Relaxed structures: Ba2SiS2Se2

In Ba2SiS2Se2, a fraction x of the Si atoms was replaced by Ge. Every composition used one cell of 14 atoms with 2 of these sites, and the atoms and the lattice relaxed.

Ba2SiS2Se2 (P21/m), relaxed in PBEsol (our DFT code):
{"group": "P2_1/m", "cell": {"a": 6.798, "b": 6.726, "c": 8.936, "beta": 108.85}, "sites": [["Ba", "2e", 0.2092, 0.75, 0.0428], ["Ba", "2e", 0.2686, 0.75, 0.5701], ["S", "4f", 0.0009, 0.5006, 0.7313], ["Se", "2e", 0.3585, 0.25, 0.0562], ["Se", "2e", 0.4063, 0.25, 0.6321], ["Si", "2e", 0.2002, 0.25, 0.7886]]}

Ba2SiS2Se2 (P21/m), relaxed in BEEF-vdW (VASP):
{"group": "P2_1/m", "cell": {"a": 7.021, "b": 6.905, "c": 9.108, "beta": 108.41}, "sites": [["Ba", "2e", 0.2122, 0.75, 0.0433], ["Ba", "2e", 0.2638, 0.75, 0.5669], ["S", "4f", 0.0096, 0.0049, 0.7341], ["Se", "2e", 0.3586, 0.25, 0.0535], ["Se", "2e", 0.4063, 0.25, 0.635], ["Si", "2e", 0.2027, 0.25, 0.7901]]}

Ba4SiGeS4Se4 (Pm), relaxed in PBEsol (our DFT code):
{"group": "Pm", "cell": {"a": 6.85, "b": 6.754, "c": 8.933, "beta": 108.88}, "sites": [["Ba", "1a", 0.7347, 0, 0.4321], ["Ba", "1a", 0.7899, 0, 0.9547], ["Ba", "1b", 0.211, 0.5, 0.0449], ["Ba", "1b", 0.2612, 0.5, 0.5686], ["Ge", "1b", 0.7934, 0.5, 0.2085], ["S", "2c", 0.0035, 0.2426, 0.2684], ["S", "2c", 0.0038, 0.2491, 0.7343], ["Se", "1a", 0.3644, 0, 0.0576], ["Se", "1a", 0.4039, 0, 0.6307], ["Se", "1b", 0.5892, 0.5, 0.3757], ["Se", "1b", 0.6345, 0.5, 0.9317], ["Si", "1a", 0.2033, 0, 0.7903]]}

Ba4SiGeS4Se4 (Pm), relaxed in BEEF-vdW (VASP):
{"group": "Pm", "cell": {"a": 7.093, "b": 6.943, "c": 9.097, "beta": 108.45}, "sites": [["Ba", "1a", 0.7404, 0, 0.4356], ["Ba", "1a", 0.7861, 0, 0.9535], ["Ba", "1b", 0.2147, 0.5, 0.0456], ["Ba", "1b", 0.2563, 0.5, 0.5658], ["Ge", "1b", 0.7902, 0.5, 0.2063], ["S", "2c", 0.013, 0.2432, 0.7378], ["S", "2c", 0.9948, 0.2478, 0.265], ["Se", "1a", 0.3658, 0, 0.0555], ["Se", "1a", 0.4029, 0, 0.6334], ["Se", "1b", 0.5893, 0.5, 0.3738], ["Se", "1b", 0.6323, 0.5, 0.9325], ["Si", "1a", 0.2063, 0, 0.7923]]}

Ba2GeS2Se2 (P21/m), relaxed in r2SCAN (our DFT code):
{"group": "P2_1/m", "cell": {"a": 7.037, "b": 6.907, "c": 9.037, "beta": 108.62}, "sites": [["Ba", "2e", 0.2121, 0.75, 0.0467], ["Ba", "2e", 0.2598, 0.75, 0.566], ["Ge", "2e", 0.2108, 0.25, 0.7933], ["S", "4f", 0.0059, 0.5012, 0.7356], ["Se", "2e", 0.3711, 0.25, 0.0654], ["Se", "2e", 0.4093, 0.25, 0.6271]]}

Ba2GeS2Se2 (P21/m), relaxed in PBEsol (our DFT code):
{"group": "P2_1/m", "cell": {"a": 6.911, "b": 6.777, "c": 8.917, "beta": 108.83}, "sites": [["Ba", "2e", 0.2128, 0.75, 0.0479], ["Ba", "2e", 0.2577, 0.75, 0.5661], ["Ge", "2e", 0.21, 0.25, 0.7935], ["S", "4f", 0.0003, 0.0058, 0.265], ["Se", "2e", 0.3728, 0.25, 0.0702], ["Se", "2e", 0.4076, 0.25, 0.6222]]}

Ba2GeS2Se2 (P21/m), relaxed in BEEF-vdW (VASP):
{"group": "P2_1/m", "cell": {"a": 7.174, "b": 6.976, "c": 9.074, "beta": 108.36}, "sites": [["Ba", "2e", 0.2167, 0.75, 0.0491], ["Ba", "2e", 0.2516, 0.75, 0.5627], ["Ge", "2e", 0.2144, 0.25, 0.7963], ["S", "4f", 0.0094, 0.5001, 0.7392], ["Se", "2e", 0.3763, 0.25, 0.0699], ["Se", "2e", 0.4074, 0.25, 0.624]]}
